Relaxed structures: Te

In pure Te, one Te atom in 27 was replaced by P, I or Bi. All runs used one cell of 27 atoms, in which the atoms and the lattice relaxed.

Te (P3221), relaxed in PBE+D3(BJ) (GPAW):
{"group": "P3_221", "cell": {"a": 4.296, "c": 5.96}, "sites": [["Te", "3a", 0, 0.7141, "1/3"]]}

P substituting for Te in Te (P3221), 1 in 27, relaxed in PBE+D3(BJ) (GPAW):
27
Lattice="6.5433 -3.6551 5.8722 -0.0159 -7.4234 -5.9296 6.4354 3.6101 -5.7789" pbc="T T T"
P 5.927 -2.737 -9.817
Te 7.604 -3.646 -8.032
Te 5.816 -4.82 -5.93
Te 10.12 -4.888 -5.797
Te 7.949 -1.172 -5.816
Te 1.243 -5.012 -5.647
Te 5.806 2.714 -5.612
Te 3.79 -6.328 -3.969
Te 8.108 -6.365 -3.903
Te 10.2 -2.754 -3.854
Te 1.454 -2.722 -3.883
Te 5.832 -2.68 -3.942
Te 3.661 1.041 -3.858
Te 8.013 1.01 -3.844
Te 5.629 -7.404 -1.979
Te 9.996 -7.394 -2.013
Te 3.411 -3.696 -1.964
Te 7.728 -3.697 -1.963
Te 5.597 -0.024 -1.953
Te 12.074 -3.755 -1.904
Te 9.933 -0.019 -1.894
Te 10.146 -4.857 -0.008
Te 5.84 -4.799 0.003
Te 3.704 -1.091 0.023
Te 8.022 -1.104 0.056
Te 5.907 -2.632 1.991
Te 7.827 -3.653 3.913

I substituting for Te in Te (P3221), 1 in 27, relaxed in PBE+D3(BJ) (GPAW):
27
Lattice="6.4621 -3.6636 6.0523 -0.0583 -7.4282 -6.0523 6.4332 3.7142 -5.9858" pbc="T T T"
I 5.778 -2.657 -10.028
Te 7.836 -3.788 -7.785
Te 10.037 -4.699 -6.108
Te 5.826 -4.755 -5.937
Te 3.596 -1.064 -5.914
Te 7.98 -1.04 -5.946
Te 3.611 -6.327 -4.061
Te 7.925 -6.319 -3.989
Te 1.5 -2.634 -4.029
Te 10.096 -2.607 -3.976
Te 3.664 1.098 -3.957
Te 7.943 1.122 -3.976
Te 5.819 -2.615 -3.95
Te 5.518 -7.349 -2.104
Te 3.353 -3.687 -1.982
Te 7.676 -3.677 -1.971
Te 5.524 0.028 -1.967
Te 9.796 0.008 -2.005
Te 9.755 -7.361 -1.938
Te 11.937 -3.602 -1.843
Te 12.248 -1.241 -0.166
Te 7.95 -8.403 -0.028
Te 5.799 -4.761 0.005
Te 3.667 -1.045 0.001
Te 7.969 -1.022 0.016
Te 5.807 -2.621 1.984
Te 7.658 -3.697 3.971

Bi substituting for Te in Te (P3221), 1 in 27, relaxed in PBE+D3(BJ) (GPAW):
27
Lattice="6.5214 -3.6763 5.975 -0.0769 -7.4858 -5.975 6.4297 3.7122 -5.8468" pbc="T T T"
Bi 5.681 -2.567 -9.844
Te 7.647 -3.743 -7.884
Te 5.763 -4.818 -5.901
Te 3.614 -1.147 -5.897
Te 1.394 -4.879 -5.795
Te 10.106 -4.792 -5.835
Te 7.94 -1.102 -5.845
Te 5.794 2.628 -5.83
Te 3.643 -6.4 -3.937
Te 7.978 -6.38 -3.945
Te 1.482 -2.689 -3.922
Te 5.821 -2.675 -3.927
Te 10.126 -2.647 -3.869
Te 3.667 1.055 -3.93
Te 7.969 1.09 -3.869
Te 9.919 -7.399 -2.072
Te 5.577 -7.455 -1.97
Te 3.387 -3.728 -1.945
Te 7.696 -3.712 -1.937
Te 11.994 -3.702 -1.904
Te 5.543 0.009 -1.941
Te 9.882 0.019 -1.894
Te 5.833 -4.787 0.045
Te 3.688 -1.063 0.049
Te 8.002 -1.064 0.053
Te 5.873 -2.645 2.035
Te 7.758 -3.666 4.009
